Crystal record: NiAuSn4 (P4/mmm)

This crystal was derived from PdAuSn4 (P4/mmm) by replacing Pd by Ni.

Method
Our DFT code relaxed the cell in r2SCAN, with our DFT code's soft PAW datasets, plane waves to 500 eV, Gaussian smearing of 0.1 eV. A copy was also relaxed with the hybrid HSE06 (our DFT code).

Computing times, on virtual CPUs of a shared AMD EPYC server
Method | k-points | One run
r2SCAN (our DFT code) | 9×9×6 | 58 s on 1 CPU
OFR2 (VASP) | 9×9×6 | not given
SCAN (VASP) | 9×9×6 | not given
HISS (our DFT code) | 7×7×5 | 69 s on 4 CPUs
HSE06 (our DFT code) | 7×7×5 | 68 s on 4 CPUs
One run is the wall time to compute the 6-atom cell from scratch, at fixed geometry with those k-points, plus any analysis of its bands, orbitals and charges, which differs between methods.

The properties listed below are for a state with no moment on Ni. The plasma energy is the unscreened one, from the bands' slopes on the Fermi surface, which was sampled on a fine grid of its own, and not on the k-mesh. It is not the plasmon's energy, which is shifted by transitions between bands. Among metals that have been measured, Drude fits to optical data mostly come within 10% of such values for simple and noble metals. They are up to about 40% lower for transition metals and their compounds, and lower still for strongly correlated ones. The mean over directions is a root mean square. Spin-orbit coupling can matter with Au: in tests on metals with 5d elements, it lowered the plasma energy by 5% typically and 17% at most. The resistivity is only the part that phonons cause in a perfect, ordered crystal, by the Boltzmann equation with harmonic phonons and no thermal expansion. In tests, half of 74 compounds measured 1.1 to 2 times r2SCAN's value, or 1.2 to 2.1 times PBEsol's, in part from their defects. A quarter measured more, carbides often several times as much, and a few about a third less than was computed. Spin-orbit coupling is left out, and can matter with Au: in tests with Ta, W, Re, Ir and Pt, leaving it out put the resistivity 4 to 36% low. The mean over directions is the inverse of the mean conductivity, and is near a polycrystal's value. HSE06 tends to make a metal's bands too wide and its moments too large, so a GGA is often nearer to measurement.

Structure
The crystal is tetragonal, P4/mmm (No. 123), with a = 4.529 Å, c = 6.634 Å. Its sites are Ni 1a (0, 0, 0); Sn 4i (0, 1/2, 0.232); Au 1d (1/2, 1/2, 1/2).

Properties
Method | Formation energy (eV/atom) | Volume per atom (Å³) | Resistivity from phonons at 300 K (mean over directions), in μΩ cm | Drude plasma energy (mean over directions), in eV
r2SCAN | −0.060 | 22.68 | 14.2 | 6.61
HSE06 | −0.088 | 22.62 | n/a | n/a

It has no band gap in r2SCAN, and the states at the Fermi level are mainly Sn p and Ni d. It has none in HISS or HSE06 either.

Stability
At 0 K, r2SCAN finds no imaginary vibration in a supercell of 108 atoms, though the machine-learned potential SevenNet-l3i5 finds almost no stiffness against one strain.